Trigonal NdCrTeO6 from first principles

The starting structure is Materials Project mp-1189585.

VASP relaxed the atoms and the lattice in PBE+U, with PBE PAW potentials (O, Cr_pv, Te, Nd_3), a 520 eV cutoff, Gaussian smearing of 0.05 eV, U = 3.7 eV on Cr d and 5×5×2 k-points along the computed cell's own vectors. r2SCAN was run once at that geometry, with no U, from the same starting spins. Its potential for Cr has the 3p shell in the core. The spins are collinear and spin–orbit coupling is left out, so no moment has an orbital part. An atom's moment is the part within a sphere round it, so the atoms' moments needn't add up to the cell's. In a test, such moments on V to Ni lay typically 0.2 to 0.4 μB from measured ordered moments. In a test, a search of spin orders like the one below ended with antiparallel spins for three in four known antiferromagnets, and with parallel ones for seven in eight ferromagnets.

Computing times, on virtual CPUs of a shared server
Method | k-points | Work | Runs | Total CPU time
PBE+U (VASP) | 5×5×2 | 1 cell of 18 atoms, relaxed | 3 | 16 min
r2SCAN (VASP) | 5×5×2 | 1 cell of 18 atoms, fixed geometry | 1 | 16 min
A total includes any relaxation, mostly from another method's geometry, and further runs for band edges, spin states, other properties or references, whose cells and meshes can differ.

The 4f electrons of Nd are frozen in the core, as in Nd³⁺, so no computed moment includes theirs. By Hund's rules the free ion has 3.27 μB, from spin and orbit together, and a crystal's field can lower that. The PBE+U formation energy is against the pure elements, each relaxed by the same method but with no U on Cr. It includes the fitted corrections of Wang et al. (2021) that the Materials Project uses: −0.687 eV for each O and −1.999 eV for each Cr. In a test on known compounds, such values lay typically 0.05 eV per atom from measured enthalpies, and over 0.18 in one case of ten. It doesn't show whether the crystal is stable against other compounds.

The crystal is trigonal (P-31c). Its 18-atom cell in fractional coordinates:
a, b, c = 5.226, 5.226, 10.239 Å; α, β, γ = 90°, 90°, 120°
O 0.638 0.6283 0.3568
O 0.9903 0.362 0.3568
O 0.3717 0.0097 0.3568
O 0.362 0.3717 0.6432
O 0.0097 0.638 0.6432
O 0.6283 0.9903 0.6432
O 0.3717 0.362 0.1432
O 0.9903 0.6283 0.1432
O 0.638 0.0097 0.1432
O 0.6283 0.638 0.8568
O 0.0097 0.3717 0.8568
O 0.362 0.9903 0.8568
Cr 0.3333 0.6667 0.25
Cr 0.6667 0.3333 0.75
Te 0.3333 0.6667 0.75
Te 0.6667 0.3333 0.25
Nd 0 0 0.5
Nd 0 0 0

Spin moments in μB, without the 4f electrons of Nd, in the same order of atoms:
PBE+U: −0.01 −0.01 −0.01 −0.01 −0.01 −0.01 −0.01 −0.01 −0.01 −0.01 −0.01 −0.01 2.92 2.92 0.02 0.02 0.01 0.01
r2SCAN: 0.00 0.00 0.00 0.00 0.00 0.00 0.00 0.00 0.00 0.00 0.00 0.00 2.85 2.85 0.03 0.03 0.01 0.01

Net spin moment of the 18-atom cell, without the 4f electrons of Nd: PBE+U gives 6.00 μB, r2SCAN gives 6.00 μB
Formation energy: PBE+U gives −2.517 eV/atom
Volume: PBE+U gives 13.45 Å³ per atom

In PBE+U the state given has parallel spins, and a gap at the computed k-points. Its spins started with sizes of 4 μB on Cr. The crystal was first relaxed from a start with parallel spins, and one other pattern of signs was then tried at that geometry. The first state is the one given. The other had antiparallel spins that cancel, and lay within 1 meV per atom of Cr of it, above or below. So small a difference leaves the true order open. The relaxation kept the symmetry of the atoms and their starting spins. Any distortions of under 0.02 Å were then averaged out.